Relaxed structures: C7H10N2O2

Hydrostatic pressure was applied to C7H10N2O2. The atoms and the lattice relaxed at each pressure.

C7H10N2O2 (P-1), relaxed in r2SCAN+D3(BJ) (our DFT code) (doubtful: two programs disagree under rVV10):
{"group": "P-1", "cell": {"a": 5.921, "b": 6.068, "c": 10.713, "alpha": 91.13, "beta": 94.59, "gamma": 115.52}, "sites": [["C", "2i", 0.0917, 0.3205, 0.9015], ["C", "2i", 0.1228, 0.1373, 0.8113], ["C", "2i", 0.1793, 0.2942, 0.4982], ["C", "2i", 0.2839, 0.2946, 0.7124], ["C", "2i", 0.3045, 0.5737, 0.8796], ["C", "2i", 0.404, 0.1658, 0.6371], ["C", "2i", 0.4711, 0.5223, 0.7925], ["H", "2i", 0.0533, 0.4667, 0.6231], ["H", "2i", 0.0534, 0.0064, 0.231], ["H", "2i", 0.0923, 0.6814, 0.1194], ["H", "2i", 0.1021, 0.2708, 0.9984], ["H", "2i", 0.2262, 0.6871, 0.8329], ["H", "2i", 0.2311, 0.051, 0.8588], ["H", "2i", 0.379, 0.0935, 0.4402], ["H", "2i", 0.3924, 0.5269, 0.1558], ["H", "2i", 0.4116, 0.6758, 0.9661], ["H", "2i", 0.427, 0.3261, 0.2638], ["N", "2i", 0.1411, 0.3553, 0.6129], ["N", "2i", 0.3367, 0.1766, 0.5136], ["O", "2i", 0.0956, 0.3288, 0.3956], ["O", "2i", 0.4648, 0.9307, 0.3211]]}

C7H10N2O2 (P-1), relaxed in rVV10 (our DFT code) (doubtful: two programs disagree under rVV10):
{"group": "P-1", "cell": {"a": 5.934, "b": 6.068, "c": 10.75, "alpha": 91.03, "beta": 94.77, "gamma": 115.87}, "sites": [["C", "2i", 0.0882, 0.3186, 0.9021], ["C", "2i", 0.1199, 0.1348, 0.8117], ["C", "2i", 0.1804, 0.2955, 0.4978], ["C", "2i", 0.2847, 0.2947, 0.7133], ["C", "2i", 0.3043, 0.5749, 0.8816], ["C", "2i", 0.4056, 0.1659, 0.6379], ["C", "2i", 0.4725, 0.5251, 0.7945], ["H", "2i", 0.0529, 0.4686, 0.6229], ["H", "2i", 0.0577, 0.0099, 0.2317], ["H", "2i", 0.0967, 0.2673, 0.9992], ["H", "2i", 0.0968, 0.6836, 0.12], ["H", "2i", 0.2267, 0.0464, 0.8599], ["H", "2i", 0.2271, 0.6909, 0.8355], ["H", "2i", 0.3805, 0.093, 0.4399], ["H", "2i", 0.3893, 0.5229, 0.1533], ["H", "2i", 0.4118, 0.6761, 0.9691], ["H", "2i", 0.4248, 0.3209, 0.2616], ["N", "2i", 0.1416, 0.3564, 0.6128], ["N", "2i", 0.3385, 0.177, 0.5138], ["O", "2i", 0.097, 0.3306, 0.3939], ["O", "2i", 0.4623, 0.9317, 0.3198]]}

C7H10N2O2 (P-1), relaxed in r2SCAN+rVV10 (our DFT code):
{"group": "P-1", "cell": {"a": 5.895, "b": 6.053, "c": 10.684, "alpha": 90.88, "beta": 94.69, "gamma": 115.87}, "sites": [["C", "2i", 0.0914, 0.3196, 0.9022], ["C", "2i", 0.1223, 0.1355, 0.8123], ["C", "2i", 0.1786, 0.2938, 0.498], ["C", "2i", 0.2843, 0.2938, 0.7127], ["C", "2i", 0.3057, 0.5746, 0.8794], ["C", "2i", 0.4045, 0.1654, 0.6373], ["C", "2i", 0.4735, 0.5232, 0.7926], ["H", "2i", 0.0526, 0.4663, 0.6231], ["H", "2i", 0.0555, 0.0097, 0.2298], ["H", "2i", 0.0943, 0.6836, 0.1189], ["H", "2i", 0.1023, 0.2702, 0.9997], ["H", "2i", 0.2266, 0.6873, 0.8315], ["H", "2i", 0.2316, 0.0496, 0.8604], ["H", "2i", 0.3789, 0.0932, 0.4398], ["H", "2i", 0.3892, 0.5256, 0.1551], ["H", "2i", 0.4139, 0.6788, 0.9658], ["H", "2i", 0.4236, 0.3244, 0.2644], ["N", "2i", 0.1403, 0.3543, 0.613], ["N", "2i", 0.3371, 0.1767, 0.5134], ["O", "2i", 0.094, 0.3284, 0.395], ["O", "2i", 0.4636, 0.9312, 0.3206]]}

C7H10N2O2 (P-1), at 2 GPa, relaxed in r2SCAN+D3(BJ) (our DFT code) (doubtful: two programs disagree under rVV10):
{"group": "P-1", "cell": {"a": 5.766, "b": 5.906, "c": 10.316, "alpha": 89.96, "beta": 85.04, "gamma": 62.77}, "sites": [["C", "2i", 0.0799, 0.6804, 0.0922], ["C", "2i", 0.1234, 0.8686, 0.1765], ["C", "2i", 0.1762, 0.7084, 0.5039], ["C", "2i", 0.2862, 0.7056, 0.2822], ["C", "2i", 0.3025, 0.4144, 0.1166], ["C", "2i", 0.4116, 0.8318, 0.3585], ["C", "2i", 0.4786, 0.4626, 0.2032], ["H", "2i", 0.046, 0.536, 0.3759], ["H", "2i", 0.0554, 0.9704, 0.7826], ["H", "2i", 0.0802, 0.7276, 0.9902], ["H", "2i", 0.1108, 0.3086, 0.8777], ["H", "2i", 0.2224, 0.3016, 0.1688], ["H", "2i", 0.2438, 0.9412, 0.1218], ["H", "2i", 0.377, 0.4961, 0.8526], ["H", "2i", 0.3818, 0.9082, 0.5628], ["H", "2i", 0.4119, 0.3044, 0.0277], ["H", "2i", 0.4191, 0.6939, 0.7355], ["N", "2i", 0.1334, 0.6515, 0.3859], ["N", "2i", 0.3432, 0.8205, 0.4871], ["O", "2i", 0.0886, 0.6746, 0.6112], ["O", "2i", 0.4518, 0.0727, 0.6861]]}

C7H10N2O2 (P-1), at 2 GPa, relaxed in rVV10 (our DFT code) (doubtful: two programs disagree under rVV10):
{"group": "P-1", "cell": {"a": 5.81, "b": 5.922, "c": 10.369, "alpha": 90.18, "beta": 95.09, "gamma": 117.49}, "sites": [["C", "2i", 0.0777, 0.3209, 0.9078], ["C", "2i", 0.1204, 0.1318, 0.8228], ["C", "2i", 0.1781, 0.2933, 0.4957], ["C", "2i", 0.2874, 0.2965, 0.7186], ["C", "2i", 0.3016, 0.5892, 0.8846], ["C", "2i", 0.4128, 0.1698, 0.6422], ["C", "2i", 0.4793, 0.541, 0.7992], ["H", "2i", 0.0471, 0.4669, 0.6241], ["H", "2i", 0.0592, 0.0287, 0.22], ["H", "2i", 0.0782, 0.2731, 0.0098], ["H", "2i", 0.1134, 0.6909, 0.1223], ["H", "2i", 0.2223, 0.7022, 0.8319], ["H", "2i", 0.2371, 0.0554, 0.8781], ["H", "2i", 0.3776, 0.5006, 0.1438], ["H", "2i", 0.3823, 0.0909, 0.437], ["H", "2i", 0.4097, 0.7008, 0.9743], ["H", "2i", 0.4156, 0.3009, 0.2611], ["N", "2i", 0.1359, 0.3518, 0.6139], ["N", "2i", 0.3439, 0.1795, 0.5131], ["O", "2i", 0.0906, 0.3267, 0.3875], ["O", "2i", 0.4506, 0.9265, 0.3129]]}

C7H10N2O2 (P-1), at 2 GPa, relaxed in r2SCAN+rVV10 (our DFT code):
{"group": "P-1", "cell": {"a": 5.746, "b": 5.9, "c": 10.311, "alpha": 89.79, "beta": 85.04, "gamma": 62.58}, "sites": [["C", "2i", 0.0791, 0.6816, 0.092], ["C", "2i", 0.1232, 0.8699, 0.1759], ["C", "2i", 0.1756, 0.709, 0.504], ["C", "2i", 0.2861, 0.7063, 0.2822], ["C", "2i", 0.303, 0.4144, 0.1169], ["C", "2i", 0.4122, 0.8319, 0.3585], ["C", "2i", 0.4798, 0.4622, 0.2037], ["H", "2i", 0.0445, 0.5369, 0.3759], ["H", "2i", 0.0566, 0.9674, 0.7835], ["H", "2i", 0.079, 0.7287, 0.9897], ["H", "2i", 0.1129, 0.3066, 0.8776], ["H", "2i", 0.2224, 0.3015, 0.1694], ["H", "2i", 0.245, 0.9418, 0.1209], ["H", "2i", 0.3743, 0.4972, 0.852], ["H", "2i", 0.3821, 0.9082, 0.5631], ["H", "2i", 0.4135, 0.3036, 0.0281], ["H", "2i", 0.4176, 0.6948, 0.7344], ["N", "2i", 0.132, 0.6529, 0.3859], ["N", "2i", 0.3439, 0.8202, 0.4872], ["O", "2i", 0.0871, 0.6754, 0.6113], ["O", "2i", 0.4507, 0.0727, 0.6863]]}

C7H10N2O2 (P-1), at 4 GPa, relaxed in r2SCAN+D3(BJ) (our DFT code):
{"group": "P-1", "cell": {"a": 5.704, "b": 5.802, "c": 10.085, "alpha": 89.5, "beta": 84.88, "gamma": 61.94}, "sites": [["C", "2i", 0.0728, 0.6777, 0.0899], ["C", "2i", 0.1227, 0.8699, 0.1702], ["C", "2i", 0.1751, 0.7094, 0.5059], ["C", "2i", 0.2872, 0.7047, 0.2795], ["C", "2i", 0.3006, 0.4045, 0.1155], ["C", "2i", 0.4149, 0.8303, 0.3565], ["C", "2i", 0.482, 0.4532, 0.2007], ["H", "2i", 0.0427, 0.5356, 0.3757], ["H", "2i", 0.0564, 0.9596, 0.7896], ["H", "2i", 0.0662, 0.7233, 0.9853], ["H", "2i", 0.1201, 0.3066, 0.8745], ["H", "2i", 0.2208, 0.292, 0.1719], ["H", "2i", 0.248, 0.9355, 0.111], ["H", "2i", 0.3723, 0.5079, 0.8582], ["H", "2i", 0.3828, 0.9105, 0.5653], ["H", "2i", 0.4093, 0.2887, 0.0252], ["H", "2i", 0.4129, 0.7058, 0.7357], ["N", "2i", 0.1304, 0.6532, 0.3859], ["N", "2i", 0.3462, 0.8194, 0.4881], ["O", "2i", 0.0855, 0.6764, 0.616], ["O", "2i", 0.4461, 0.0748, 0.69]]}

C7H10N2O2 (P-1), at 4 GPa, relaxed in rVV10 (VASP):
{"group": "P-1", "cell": {"a": 5.732, "b": 5.817, "c": 10.117, "alpha": 89.64, "beta": 84.68, "gamma": 61.59}, "sites": [["C", "2i", 0.0712, 0.6772, 0.0895], ["C", "2i", 0.1221, 0.8697, 0.1699], ["C", "2i", 0.1759, 0.708, 0.5063], ["C", "2i", 0.289, 0.7026, 0.2786], ["C", "2i", 0.301, 0.401, 0.1139], ["C", "2i", 0.4165, 0.8285, 0.356], ["C", "2i", 0.4839, 0.4486, 0.1986], ["H", "2i", 0.0433, 0.5337, 0.3753], ["H", "2i", 0.0577, 0.9583, 0.7886], ["H", "2i", 0.064, 0.7232, 0.9846], ["H", "2i", 0.1229, 0.3052, 0.8742], ["H", "2i", 0.2214, 0.288, 0.1703], ["H", "2i", 0.2465, 0.936, 0.1098], ["H", "2i", 0.3692, 0.5143, 0.8611], ["H", "2i", 0.3829, 0.9112, 0.5657], ["H", "2i", 0.4097, 0.2842, 0.0226], ["H", "2i", 0.4101, 0.7121, 0.7383], ["N", "2i", 0.1317, 0.6512, 0.3859], ["N", "2i", 0.3469, 0.8189, 0.4882], ["O", "2i", 0.0855, 0.6754, 0.6179], ["O", "2i", 0.4422, 0.0763, 0.6908]]}

C7H10N2O2 (P-1), at 4 GPa, relaxed in r2SCAN+rVV10 (our DFT code):
{"group": "P-1", "cell": {"a": 5.688, "b": 5.799, "c": 10.076, "alpha": 89.43, "beta": 84.85, "gamma": 61.88}, "sites": [["C", "2i", 0.0721, 0.6778, 0.0899], ["C", "2i", 0.1229, 0.8702, 0.1698], ["C", "2i", 0.1748, 0.7098, 0.5061], ["C", "2i", 0.2872, 0.705, 0.2795], ["C", "2i", 0.3009, 0.4041, 0.1159], ["C", "2i", 0.4154, 0.8302, 0.3565], ["C", "2i", 0.4829, 0.453, 0.2009], ["H", "2i", 0.0416, 0.5362, 0.3757], ["H", "2i", 0.0568, 0.9581, 0.7903], ["H", "2i", 0.0651, 0.723, 0.9849], ["H", "2i", 0.1218, 0.3059, 0.8741], ["H", "2i", 0.2207, 0.2917, 0.1727], ["H", "2i", 0.2496, 0.9348, 0.1102], ["H", "2i", 0.3703, 0.5085, 0.8582], ["H", "2i", 0.3834, 0.9106, 0.5656], ["H", "2i", 0.4103, 0.2875, 0.0255], ["H", "2i", 0.4119, 0.706, 0.735], ["N", "2i", 0.1295, 0.6542, 0.3859], ["N", "2i", 0.347, 0.819, 0.4883], ["O", "2i", 0.0844, 0.677, 0.6163], ["O", "2i", 0.4447, 0.0751, 0.6901]]}

C7H10N2O2 (P-1), at 6 GPa, relaxed in rVV10 (VASP) (doubtful: two programs disagree under rVV10):
{"group": "P-1", "cell": {"a": 5.724, "b": 5.769, "c": 9.88, "alpha": 84.63, "beta": 89.76, "gamma": 60.71}, "sites": [["C", "2i", 0.1341, 0.8752, 0.8356], ["C", "2i", 0.1765, 0.5819, 0.6451], ["C", "2i", 0.2932, 0.8235, 0.4915], ["C", "2i", 0.3031, 0.7077, 0.7242], ["C", "2i", 0.3303, 0.9333, 0.9109], ["C", "2i", 0.3867, 0.3014, 0.1113], ["C", "2i", 0.4349, 0.4871, 0.194], ["H", "2i", 0.0485, 0.9488, 0.2058], ["H", "2i", 0.0777, 0.7485, 0.9013], ["H", "2i", 0.0859, 0.6193, 0.4312], ["H", "2i", 0.2671, 0.4059, 0.017], ["H", "2i", 0.2713, 0.2273, 0.1713], ["H", "2i", 0.2716, 0.5957, 0.2585], ["H", "2i", 0.2853, 0.9529, 0.0178], ["H", "2i", 0.3099, 0.1237, 0.8664], ["H", "2i", 0.4692, 0.9554, 0.626], ["H", "2i", 0.4708, 0.6311, 0.1307], ["N", "2i", 0.1822, 0.6536, 0.5099], ["N", "2i", 0.3518, 0.8662, 0.6146], ["O", "2i", 0.083, 0.4397, 0.6929], ["O", "2i", 0.3249, 0.9147, 0.3774]]}

C7H10N2O2 (P-1), at 6 GPa, relaxed in r2SCAN+rVV10 (our DFT code):
{"group": "P-1", "cell": {"a": 5.701, "b": 5.724, "c": 9.831, "alpha": 84.81, "beta": 89.53, "gamma": 61.03}, "sites": [["C", "2i", 0.1337, 0.8759, 0.8361], ["C", "2i", 0.1739, 0.5836, 0.645], ["C", "2i", 0.2918, 0.8242, 0.4918], ["C", "2i", 0.3002, 0.7103, 0.7237], ["C", "2i", 0.3309, 0.9329, 0.9108], ["C", "2i", 0.389, 0.3004, 0.1138], ["C", "2i", 0.44, 0.4854, 0.1961], ["H", "2i", 0.0474, 0.9475, 0.2038], ["H", "2i", 0.0775, 0.7483, 0.9015], ["H", "2i", 0.0863, 0.6186, 0.4315], ["H", "2i", 0.2679, 0.405, 0.0207], ["H", "2i", 0.2751, 0.2256, 0.1748], ["H", "2i", 0.2788, 0.5948, 0.2615], ["H", "2i", 0.2877, 0.9514, 0.018], ["H", "2i", 0.3117, 0.1231, 0.8671], ["H", "2i", 0.4668, 0.9572, 0.6256], ["H", "2i", 0.4778, 0.6282, 0.1326], ["N", "2i", 0.1819, 0.6535, 0.51], ["N", "2i", 0.3488, 0.8685, 0.6147], ["O", "2i", 0.0809, 0.4425, 0.6925], ["O", "2i", 0.3234, 0.9152, 0.3789]]}
